Relaxed structures: Ba3Hf2VO9

One point defect at a time was put into Ba3Hf2VO9: O vacancy (next to 2 Hf); V interstitial; Hf interstitial. The perfect cell has 30 atoms. Its lattice was held, and the atoms relaxed.

A neutral O vacancy (next to 2 Hf) in Ba3Hf2VO9 (P-3m1), 30-atom cell, spin-polarized, relaxed in r2SCAN:
{"group": "C2/m", "cell": {"a": 10.019, "b": 5.785, "c": 14.215, "beta": 90.0}, "sites": [["Ba", "2a", 0, 0, 0], ["Ba", "2c", 0, 0, 0.5], ["Ba", "4i", 0.1655, 0.5, 0.3353], ["Ba", "4i", 0.1693, 0.5, 0.8258], ["Hf", "4i", 0.1664, 0.5, 0.5865], ["Hf", "4i", 0.1763, 0.5, 0.0931], ["O", "2d", 0, 0.5, 0.5], ["O", "4e", 0.25, 0.25, 0], ["O", "4f", 0.25, 0.25, 0.5], ["O", "4i", 0.1683, 0, 0.8289], ["O", "4i", 0.1684, 0, 0.3281], ["O", "8j", 0.0736, 0.2467, 0.1624], ["O", "8j", 0.0772, 0.2435, 0.6698], ["V", "4i", 0.0004, 0, 0.7485]]}

A neutral O vacancy (next to 2 Hf) in Ba3Hf2VO9 (P-3m1), 30-atom cell, spin-polarized, relaxed in PBEsol:
{"group": "C2/m", "cell": {"a": 9.965, "b": 5.753, "c": 14.113, "beta": 90.0}, "sites": [["Ba", "2a", 0, 0, 0], ["Ba", "2c", 0, 0, 0.5], ["Ba", "4i", 0.1658, 0.5, 0.3351], ["Ba", "4i", 0.1674, 0.5, 0.8273], ["Hf", "4i", 0.166, 0.5, 0.5873], ["Hf", "4i", 0.1753, 0.5, 0.0927], ["O", "2d", 0, 0.5, 0.5], ["O", "4e", 0.25, 0.25, 0], ["O", "4f", 0.25, 0.25, 0.5], ["O", "4i", 0.1642, 0, 0.3269], ["O", "4i", 0.1647, 0, 0.8287], ["O", "8j", 0.0755, 0.2455, 0.1649], ["O", "8j", 0.0788, 0.2424, 0.6703], ["V", "4i", 0.001, 0, 0.2511]]}

A neutral V interstitial in Ba3Hf2VO9 (P-3m1), 30-atom cell, spin-polarized, relaxed in r2SCAN:
31
Lattice="5.7845 0 0 -2.8923 5.0095 0 0 0 14.2148" pbc="T T T"
Hf 2.892 1.623 1.168
Ba 0 3.201 2.31
O 1.404 0.73 2.354
O 4.38 0.73 2.354
O 2.892 3.288 2.384
V 2.892 4.93 3.458
Ba 2.892 1.242 4.431
O -1.45 4.087 4.62
O 1.45 4.087 4.62
O 0 1.562 4.776
V 2.892 3.483 5.791
Hf 0 3.291 5.87
O 2.892 0.078 7.091
O -1.521 2.656 7.084
O 1.521 2.656 7.084
Ba 0 0.389 7.551
Hf 2.892 1.743 8.439
O 2.892 3.494 9.495
O 1.444 0.947 9.574
O 4.34 0.947 9.574
Ba 0 3.477 9.612
V 0 0.03 10.766
O 0 1.624 11.824
O -1.476 4.176 11.827
O 1.476 4.176 11.827
Ba 2.892 1.676 11.868
Hf 0 3.321 12.985
O 1.44 2.459 14.209
O 4.345 2.459 14.209
O 0 4.965 14.204
Ba 2.892 4.96 14.204

A neutral V interstitial in Ba3Hf2VO9 (P-3m1), 30-atom cell, spin-polarized, relaxed in PBEsol:
31
Lattice="5.7534 0 0 -2.8767 4.9826 0 0 0 14.1126" pbc="T T T"
O 1.438 2.483 -0.001
O 4.315 2.483 -0.001
Hf 2.877 1.621 1.175
O 1.376 0.734 2.333
O 4.377 0.734 2.333
Ba 0 3.188 2.296
O 2.877 3.29 2.402
V 2.877 4.887 3.471
Ba 2.877 1.216 4.399
O -1.439 4.081 4.566
O 1.439 4.081 4.566
O 0 1.527 4.711
V 2.877 3.447 5.738
Hf 0 3.271 5.818
O -1.507 2.609 7.043
O 1.507 2.609 7.043
O 2.877 0.049 7.055
Ba 0 0.377 7.491
Hf 2.877 1.726 8.367
O 2.877 3.461 9.449
O 1.422 0.917 9.527
O 4.332 0.917 9.527
Ba 0 3.447 9.52
V 0 0.032 10.68
O -1.477 4.173 11.719
O 1.477 4.173 11.719
O 0 1.607 11.753
Ba 2.877 1.685 11.783
Hf 0 3.316 12.884
O 0 4.968 14.086
Ba 2.877 4.951 14.11

A neutral Hf interstitial in Ba3Hf2VO9 (P-3m1), 30-atom cell, spin-polarized, relaxed in r2SCAN:
31
Lattice="5.7845 0 0 -2.8923 5.0095 0 0 0 14.2148" pbc="T T T"
O 2.882 0.036 0.001
O 1.38 2.489 0.036
Hf 2.942 1.72 1.163
Ba 0.109 3.408 2.243
O 4.492 0.957 2.287
O 2.946 3.437 2.337
O 1.591 0.856 2.383
V 0.172 0.073 3.324
Ba 3.203 1.806 4.448
O -1.162 4.133 4.55
O 0.33 1.843 4.564
O 1.637 4.433 4.63
Hf 0.366 3.485 5.705
Ba 0.559 0.196 6.26
O 1.87 2.816 6.978
O 4.518 1.815 7.419
O -0.012 4.713 7.375
Hf 2.663 1.599 8.376
Hf 2.004 4.764 8.368
O 0.881 0.718 9.03
O 2.567 3.195 9.633
Ba -0.421 3.161 9.692
O 3.845 0.672 9.816
V 2.736 4.997 10.826
O -0.026 1.687 11.806
O -1.446 4.256 11.767
Ba 2.783 1.694 11.992
O 1.507 4.175 12.006
Hf -0.024 3.378 12.994
O 4.272 2.585 14.133
Ba 0.005 0.047 14.188

A neutral Hf interstitial in Ba3Hf2VO9 (P-3m1), 30-atom cell, spin-polarized, relaxed in PBEsol:
31
Lattice="5.7534 0 0 -2.8767 4.9826 0 0 0 14.1126" pbc="T T T"
O 1.371 2.471 0.025
Hf 2.926 1.718 1.166
Ba 0.108 3.402 2.229
O 4.487 0.944 2.285
O 2.926 3.42 2.323
O 1.576 0.829 2.35
V 0.162 0.094 3.32
Ba 3.175 1.811 4.423
O 0.327 1.848 4.494
O -1.184 4.125 4.492
O 1.623 4.411 4.59
Hf 0.342 3.475 5.667
Ba 0.544 0.235 6.212
O 1.854 2.805 6.938
O -0.037 4.685 7.339
O 4.498 1.789 7.359
Hf 2.654 1.59 8.336
Hf 1.988 4.713 8.315
O 0.875 0.704 9.015
Ba -0.412 3.132 9.598
O 2.589 3.177 9.605
O 3.855 0.682 9.775
V 2.724 4.957 10.737
O -0.021 1.647 11.71
O -1.457 4.24 11.66
Ba 2.774 1.679 11.909
O 1.515 4.152 11.891
Hf -0.023 3.354 12.889
O 4.248 2.573 14.016
Ba 0.012 0.045 14.097
O 2.885 0.033 14.095
